Relaxed structures: CdTe

In CdTe, one Cd atom in 18 was replaced by Pd or Ir. All runs used one cell of 36 atoms, in which the atoms and the lattice relaxed.

Pd substituting for Cd in CdTe (P63mc), 1 in 18, relaxed in r2SCAN (our DFT code):
{"group": "R3m", "cell": {"a": 13.784, "c": 22.815}, "sites": [["Cd", "3a", 0, 0, 0.4453], ["Cd", "3a", 0, 0, 0.7765], ["Cd", "9b", 0.1085, 0.217, 0.9439], ["Cd", "9b", 0.1095, 0.5548, 0.2783], ["Cd", "9b", 0.1106, 0.2212, 0.2761], ["Cd", "18c", 0.0019, 0.3305, 0.1112], ["Pd", "3a", 0, 0, 0.1102], ["Te", "3a", 0, 0, 0.3211], ["Te", "3a", 0, 0, 0.6526], ["Te", "3a", 0, 0, 0.9925], ["Te", "9b", 0.1037, 0.2074, 0.152], ["Te", "9b", 0.1099, 0.555, 0.1535], ["Te", "9b", 0.1106, 0.5553, 0.4862], ["Te", "18c", 0.0015, 0.3336, 0.9866]]}

Pd substituting for Cd in CdTe (P63mc), 1 in 18, relaxed in PBEsol (our DFT code):
{"group": "R3m", "cell": {"a": 13.633, "c": 22.574}, "sites": [["Cd", "3a", 0, 0, 0.1119], ["Cd", "3a", 0, 0, 0.4431], ["Cd", "9b", 0.1083, 0.2166, 0.6103], ["Cd", "9b", 0.1094, 0.5547, 0.945], ["Cd", "9b", 0.1107, 0.2215, 0.9425], ["Cd", "18c", 0.0023, 0.3306, 0.7779], ["Pd", "3a", 0, 0, 0.7768], ["Te", "3a", 0, 0, 0.3192], ["Te", "3a", 0, 0, 0.66], ["Te", "3a", 0, 0, 0.9875], ["Te", "9b", 0.1033, 0.2066, 0.8185], ["Te", "9b", 0.11, 0.555, 0.8202], ["Te", "9b", 0.1105, 0.5552, 0.1528], ["Te", "18c", 0.0017, 0.3335, 0.6533]]}

Ir substituting for Cd in CdTe (P63mc), 1 in 18, spin-polarized, relaxed in r2SCAN (our DFT code):
{"group": "R3m", "cell": {"a": 13.833, "c": 22.701}, "sites": [["Cd", "3a", 0, 0, 0.4451], ["Cd", "3a", 0, 0, 0.7771], ["Cd", "9b", 0.1097, 0.2195, 0.9464], ["Cd", "9b", 0.11, 0.22, 0.2754], ["Cd", "9b", 0.1105, 0.5553, 0.2777], ["Cd", "18c", 0.0025, 0.3353, 0.7779], ["Ir", "3a", 0, 0, 0.1116], ["Te", "3a", 0, 0, 0.3203], ["Te", "3a", 0, 0, 0.6527], ["Te", "3a", 0, 0, 0.9949], ["Te", "9b", 0.1042, 0.2083, 0.1498], ["Te", "9b", 0.1103, 0.5551, 0.1528], ["Te", "9b", 0.1107, 0.2214, 0.821], ["Te", "18c", 0.0005, 0.3345, 0.986]]}

Ir substituting for Cd in CdTe (P63mc), 1 in 18, spin-polarized, relaxed in PBEsol (our DFT code) (doubtful):
{"group": "R3m", "cell": {"a": 13.669, "c": 22.481}, "sites": [["Cd", "3a", 0, 0, 0.4439], ["Cd", "3a", 0, 0, 0.7771], ["Cd", "9b", 0.1085, 0.217, 0.9464], ["Cd", "9b", 0.1104, 0.5552, 0.2778], ["Cd", "9b", 0.1105, 0.2209, 0.2748], ["Cd", "18c", 0.0001, 0.3314, 0.1111], ["Ir", "3a", 0, 0, 0.1141], ["Te", "3a", 0, 0, 0.3192], ["Te", "3a", 0, 0, 0.6528], ["Te", "3a", 0, 0, 0.9988], ["Te", "9b", 0.1031, 0.2061, 0.1491], ["Te", "9b", 0.1108, 0.5554, 0.1528], ["Te", "9b", 0.1109, 0.2219, 0.8211], ["Te", "18c", 0, 0.3325, 0.3193]]}

Ir substituting for Cd in CdTe (P63mc), 1 in 18, spin-polarized, relaxed in HSE06 (VASP):
{"group": "R3m", "cell": {"a": 13.844, "c": 22.679}, "sites": [["Cd", "3a", 0, 0, 0.1118], ["Cd", "3a", 0, 0, 0.444], ["Cd", "9b", 0.1099, 0.2198, 0.6131], ["Cd", "9b", 0.11, 0.2199, 0.9423], ["Cd", "9b", 0.1106, 0.5553, 0.9444], ["Cd", "18c", 0.0024, 0.3351, 0.4445], ["Ir", "3a", 0, 0, 0.7783], ["Te", "3a", 0, 0, 0.3193], ["Te", "3a", 0, 0, 0.6612], ["Te", "3a", 0, 0, 0.9869], ["Te", "9b", 0.1045, 0.2089, 0.8165], ["Te", "9b", 0.1103, 0.5551, 0.8194], ["Te", "9b", 0.1107, 0.2214, 0.4877], ["Te", "18c", 0.0005, 0.3345, 0.6525]]}
